Crystal record: Ag2FBr (Amm2)

Ag2FBr was derived from In2ClBr (Amm2; itself made from InBr by substitution) by replacing In by Ag, then replacing Cl by F.

How was it computed?
We optimised the atoms and lattice with plane-wave PBEsol in VASP, keeping the symmetry. For comparison we relaxed it with the machine-learned potential PET-MAD-S 1.6.

Computing times, on virtual CPUs of a shared server
Method | k-points | One run
PBEsol (VASP) | 11×11×11 | 4 min on 1 CPU
PET-MAD-S 1.6 | n/a | under 1 s on 1 CPU
One run is the wall time to compute the 4-atom cell from scratch, at fixed geometry with those k-points, plus any analysis of its bands, orbitals and charges, which differs between methods.

A machine-learned potential finds that this structure, once disturbed, distorts and gains at least 50 meV per atom. The density of states is a broadened average over interpolated bands, and can be 20% or more from the value at the Fermi level itself. The orbitals' densities at the program's own Fermi level add up to more than the PBEsol density of states. Two such values in three are over 10% too low, and some by half. The formation energy's elemental references include the Br2 molecule.

Where are the atoms?
The crystal is orthorhombic (Amm2). Its primitive cell in POSCAR format:
Ag2FBr
1.0
3.7398 0 0
0 1.7536 5.7258
0 -1.7536 5.7258
F Br Ag
1 1 2
Direct
0 0.0983 0.0983
0.5 0.8485 0.8485
0 0.4352 0.4352
0.5 0.618 0.618

What does the calculation predict?
Method | Formation energy (eV/atom) | Volume per atom (Å³) | Density of states at E_F (states/eV per atom)
PBEsol | −0.573 | 18.78 | 0.10
PET-MAD-S 1.6 | −0.777 | 19.67 | n/a

It has no band gap in PBEsol, and the states at the Fermi level are mainly Br p and Ag d.

What is known of its stability?
At 0 K, PET-MAD-S 1.6 finds it unstable, with imaginary vibration at the zone centre (down to 31i cm⁻¹).